Relaxed structures: CuTi2S4

In CuTi2S4, one Cu atom in 4 was replaced by Al, Ga or In. All runs used one cell of 28 atoms, in which the atoms and the lattice relaxed.

Al substituting for Cu in CuTi2S4 (I41/amd), 1 in 4, relaxed in PBEsol (VASP):
{"group": "P-4m2", "cell": {"a": 7.008, "c": 9.909}, "sites": [["Al", "1d", 0, 0, 0.5], ["Cu", "1b", 0.5, 0.5, 0], ["Cu", "2g", 0, 0.5, 0.7554], ["S", "4j", 0, 0.2389, 0.879], ["S", "4j", 0, 0.264, 0.3712], ["S", "4k", 0.2424, 0.5, 0.1328], ["S", "4k", 0.2526, 0.5, 0.6237], ["Ti", "4j", 0, 0.2532, 0.1198], ["Ti", "4k", 0.2701, 0.5, 0.3829]]}

Ga substituting for Cu in CuTi2S4 (I41/amd), 1 in 4, relaxed in PBEsol (VASP):
{"group": "P-4m2", "cell": {"a": 7.01, "c": 9.908}, "sites": [["Cu", "1b", 0.5, 0.5, 0], ["Cu", "2g", 0, 0.5, 0.755], ["Ga", "1d", 0, 0, 0.5], ["S", "4j", 0, 0.239, 0.8786], ["S", "4j", 0, 0.2661, 0.3701], ["S", "4k", 0.2423, 0.5, 0.1322], ["S", "4k", 0.2526, 0.5, 0.6234], ["Ti", "4j", 0, 0.2528, 0.1199], ["Ti", "4k", 0.2692, 0.5, 0.3823]]}

In substituting for Cu in CuTi2S4 (I41/amd), 1 in 4, relaxed in PBEsol (VASP):
{"group": "P-4m2", "cell": {"a": 7.073, "c": 9.942}, "sites": [["Cu", "1b", 0.5, 0.5, 0], ["Cu", "2g", 0, 0.5, 0.7546], ["In", "1d", 0, 0, 0.5], ["S", "4j", 0, 0.2359, 0.8755], ["S", "4j", 0, 0.2817, 0.3628], ["S", "4k", 0.2415, 0.5, 0.1292], ["S", "4k", 0.25, 0.5, 0.621], ["Ti", "4j", 0, 0.2544, 0.1152], ["Ti", "4k", 0.2766, 0.5, 0.3805]]}
